Relaxed structures: YSc2N3

The Sc and Y atoms of YSc2N3 were arranged in different patterns on the sites that they share. All patterns used one cell of 12 atoms with 6 of these sites, and the atoms and the lattice relaxed.

YSc2N3 (C2/m), relaxed in PBEsol (Quantum ESPRESSO):
{"group": "C2/m", "cell": {"a": 5.64, "b": 9.772, "c": 5.635, "beta": 109.46}, "sites": [["N", "4i", 0.2372, 0, 0.7407], ["N", "8j", 0.2485, 0.1617, 0.2603], ["Sc", "2a", 0, 0, 0], ["Sc", "2d", 0, 0.5, 0.5], ["Sc", "4h", 0, 0.164, 0.5], ["Y", "4g", 0, 0.333, 0]]}
